Crystal record: Pr2Sn2O5S2 (I4/mmm)

This crystal was derived from Pr2Ti2O5S2 (I4/mmm) by replacing Ti by Sn.

Structure relaxed by PBEsol in our DFT code. Relaxed separately: the machine-learned potential MACE-MPA-0 and r2SCAN (VASP).

Computing times, on virtual CPUs of a shared AMD EPYC server
Method | k-points | One run
PBEsol (our DFT code) | 9×9×9 | 72 s on 4 CPUs
MS0 (VASP) | 9×9×9 | not given
r2SCAN (VASP) | 9×9×9 | not given
HSE06 (our DFT code) | 9×9×9 | 8.4 min on 16 CPUs
HISS (our DFT code) | 5×5×5 | 2.6 min on 8 CPUs
MACE-MPA-0 | n/a | under 1 s on 1 CPU
One run is the wall time to compute the 11-atom cell from scratch, at fixed geometry with those k-points, plus any analysis of its bands, orbitals and charges, which differs between methods.

The formation energy's elemental references include the S8 molecule. PBEsol: Without U the 4f levels lie too near the Fermi level. r2SCAN: Without U the 4f levels lie too near the Fermi level. The density of states is a broadened average over interpolated bands, and can be 20% or more from the value at the Fermi level itself. The spins were started parallel, and another order may lie lower.

data_Pr2Sn2O5S2
_symmetry_space_group_name_H-M 'I4/mmm'
_symmetry_Int_Tables_number 139
_cell_length_a 3.925
_cell_length_b 3.925
_cell_length_c 24.021
_cell_angle_alpha 90
_cell_angle_beta 90
_cell_angle_gamma 90
loop_
_atom_site_label
_atom_site_fract_x
_atom_site_fract_y
_atom_site_fract_z
O1 0 0 0
O2 0 0.5 0.1071
S1 0 0 0.2064
Sn1 0 0 0.0802
Pr1 0 0 0.3273

Property | PBEsol | MACE-MPA-0 | r2SCAN
Band gap (eV) | 0.00 | n/a | 0.36
Formation energy (eV/atom) | −2.088 | −2.155 | −2.339
Spin moment per atom (μB) | 0.35 | n/a | 0.36
Volume per atom (Å³) | 16.82 | 17.76 | 17.24
Bulk modulus (GPa) | n/a | 115 | n/a
Density of states within 0.4 eV of E_F (states/eV per atom) | 1.07 | n/a | n/a

It has no band gap in PBEsol, and the states at the Fermi level are mainly Pr f.

At 0 K, MACE-MPA-0 finds a vibration that is very soft or unstable.